Monoclinic CoPt2Cu from first principles

The starting structure is that of PdNi (R-3m), with Ni replaced by equal parts of Co and Cu and Pd replaced by Pt in one ordered arrangement.

How was it computed?
Structure relaxed by PBEsol in the program VASP. Also run on that structure: r2SCAN+rVV10 (VASP). Relaxed separately: the machine-learned potential PET-OMat-S.

Computing times, on virtual CPUs of a shared server
Method | k-points | One run
PBEsol (VASP) | 15×15×8 | 3 min on 8 CPUs
r2SCAN+rVV10 (VASP) | 15×15×8 | 17 min on 16 CPUs
PET-OMat-S | n/a | under 1 s on 1 CPU
One run is the wall time to compute the 4-atom cell from scratch, at fixed geometry with those k-points, plus any analysis of its bands, orbitals and charges, which differs between methods.

The density of states is a broadened average over interpolated bands, and can be 20% or more from the value at the Fermi level itself. The Fermi velocity is from interpolated bands, which at times puts it 10 to 20% too low. Bulk CoPt2Cu was computed with parallel spins. At its relaxed geometry under PBEsol, one antiparallel start ends about 175 meV per magnetic atom higher, and no other order was tried.

What does the calculation predict?
Formation energy (eV/atom): PBEsol gives −0.042, PET-OMat-S gives −0.062
Spin moment per atom (μB): PBEsol gives 0.56, r2SCAN+rVV10 gives 0.60
Volume per atom (Å³): PBEsol gives 13.25, PET-OMat-S gives 13.77
Bulk modulus (GPa): PET-OMat-S gives 195
Density of states at E_F (states/eV per atom): PBEsol gives 0.97, r2SCAN+rVV10 gives 0.65
Mean Fermi velocity (10⁵ m/s): PBEsol gives 3.1, r2SCAN+rVV10 gives 4.5

It has no band gap in PBEsol, and the states at the Fermi level are mainly Co d and Pt d.

What is known of its stability?
At 0 K, PET-OMat-S finds no imaginary vibration in a supercell of 32 atoms.

Where are the atoms?
The crystal is monoclinic (C2/m). Its primitive cell in POSCAR format:
CoPt2Cu
1.0
4.2976 -1.3422 0.0052
4.2976 1.3422 0.0052
-0.8325 0 4.5926
Co Cu Pt
1 1 2
Direct
0.5 0.5 0.5
0 0 0
0.2484 0.2484 0.748
0.7516 0.7516 0.252